Relaxed structures: GeSiC

Films of GeSiC with (110) faces were cut to different thicknesses. Each has the bulk's composition, and bare surfaces. The in-plane lattice was held at the bulk's, and all atoms relaxed.

The (110) surface of GeSiC (I41md), 3.6 Å film, relaxed in r2SCAN:
9
Lattice="7.7104 -0.0746 0 -1.4526 4.5796 0 0 0 15.3674" pbc="T T F"
Si 1.696 0.634 6.426
Ge 2.239 3.526 6.351
C 5.331 2.239 7.579
Si 5.114 0.362 7.684
C 2.067 1.916 7.684
Ge -0.861 3.507 7.684
C 4.921 3.533 7.788
Si 1.025 2.749 8.942
Ge 3.136 0.699 9.016

The (110) surface of GeSiC (I41md), 3.6 Å film, relaxed in PBEsol:
9
Lattice="7.8566 0.0146 0 -1.4279 4.5018 0 0 0 15.3674" pbc="T T F"
Ge 2.348 3.505 6.395
Si 1.78 0.541 6.477
C 5.464 2.258 7.566
Si 5.226 0.419 7.684
C 2.095 1.903 7.684
Ge -0.885 3.435 7.684
C 5.052 3.555 7.802
Si 1.052 2.834 8.89
Ge 3.225 0.74 8.973

The (110) surface of GeSiC (I41md), 4.7 Å film, relaxed in r2SCAN:
12
Lattice="7.7104 -0.0746 0 -1.4526 4.5796 0 0 0 16.551" pbc="T T F"
Ge 6.054 3.55 6.827
Ge 2.199 3.587 6.827
Si 5.612 0.125 7.366
Si 1.756 0.163 7.366
C 1.94 1.9 7.699
C 5.795 1.863 7.699
C 1.213 4.19 8.852
C 5.069 4.153 8.852
Si 4.885 2.415 9.185
Si 1.03 2.452 9.185
Ge 2.925 1.297 9.724
Ge 6.78 1.26 9.724

The (110) surface of GeSiC (I41md), 4.7 Å film, relaxed in PBEsol:
12
Lattice="7.8566 0.0146 0 -1.4279 4.5018 0 0 0 16.551" pbc="T T F"
Ge 2.283 3.577 6.853
Ge 6.211 3.584 6.853
Si 1.778 0.17 7.345
Si 5.706 0.177 7.345
C 2.012 1.895 7.717
C 5.94 1.902 7.717
C 1.298 4.146 8.834
C 5.226 4.153 8.834
Si 1.064 2.421 9.206
Si 4.992 2.428 9.206
Ge 2.997 1.326 9.698
Ge 6.925 1.333 9.698

The (110) surface of GeSiC (I41md), 5.9 Å film, relaxed in r2SCAN:
15
Lattice="7.7104 -0.0746 0 -1.4526 4.5796 0 0 0 17.7347" pbc="T T F"
Ge 2.298 3.462 6.364
Si 1.674 0.319 6.778
C 6.113 1.674 6.842
Ge 6.293 3.344 7.546
Si 5.263 0.349 7.628
C 1.845 1.891 7.748
Ge 3.307 1.049 8.867
Si 0.618 2.716 8.867
C 4.946 4.089 8.867
C 1.145 4.098 9.987
Si 4.502 2.748 10.107
Ge 7.07 0.895 10.189
C 5.96 2.155 10.893
Si 1.552 0.704 10.956
Ge 2.421 3.075 11.371

The (110) surface of GeSiC (I41md), 5.9 Å film, relaxed in PBEsol:
15
Lattice="7.8566 0.0146 0 -1.4279 4.5018 0 0 0 17.7347" pbc="T T F"
Ge 2.391 3.411 6.383
Si 1.717 0.287 6.806
C 6.252 1.694 6.821
Si 5.361 0.399 7.62
Ge 6.454 3.352 7.565
C 1.914 1.871 7.75
Ge 3.392 1.076 8.867
Si 0.681 2.693 8.867
C 5.091 4.092 8.867
C 1.215 4.076 9.984
Si 4.611 2.764 10.114
Ge 7.206 0.981 10.169
Si 1.568 0.755 10.928
C 6.085 2.219 10.913
Ge 2.492 3.093 11.352

The (110) surface of GeSiC (I41md), 7.1 Å film, relaxed in r2SCAN:
18
Lattice="7.7104 -0.0746 0 -1.4526 4.5796 0 0 0 18.9184" pbc="T T F"
Ge 3.565 2.621 6.322
Si 1.318 0.43 6.49
C 1.827 1.916 7.545
C 4.829 1.713 7.726
Si 5.349 -0.003 7.896
Si 0.968 3.485 7.893
Ge 6.217 3.071 8.204
Ge 3.186 1.573 8.944
C 5.118 4.285 9.337
C 1.263 4.322 9.581
Ge 7.041 1.535 9.975
Ge 2.362 3.109 10.715
Si 1.494 0.034 11.023
Si 4.824 3.448 11.025
C 0.974 1.75 11.192
C 5.683 1.879 11.374
Si 5.173 0.393 12.429
Ge -0.29 2.658 12.597

The (110) surface of GeSiC (I41md), 7.1 Å film, relaxed in PBEsol:
18
Lattice="7.8566 0.0146 0 -1.4279 4.5018 0 0 0 18.9184" pbc="T T F"
Ge 3.587 2.605 6.359
Si 1.42 0.419 6.509
C 1.917 1.881 7.611
C 4.916 1.763 7.727
Si 5.372 0.037 7.937
Si 1.083 3.453 7.964
Ge 6.361 3.139 8.076
Ge 3.284 1.615 9.024
C 5.275 4.293 9.277
C 1.347 4.285 9.641
Ge 7.213 1.622 9.894
Ge 2.432 3.132 10.842
Si 1.443 0.03 10.982
Si 5.011 3.46 10.955
C 0.988 1.756 11.192
C 5.845 1.889 11.307
Si 5.348 0.427 12.41
Ge -0.342 2.598 12.56
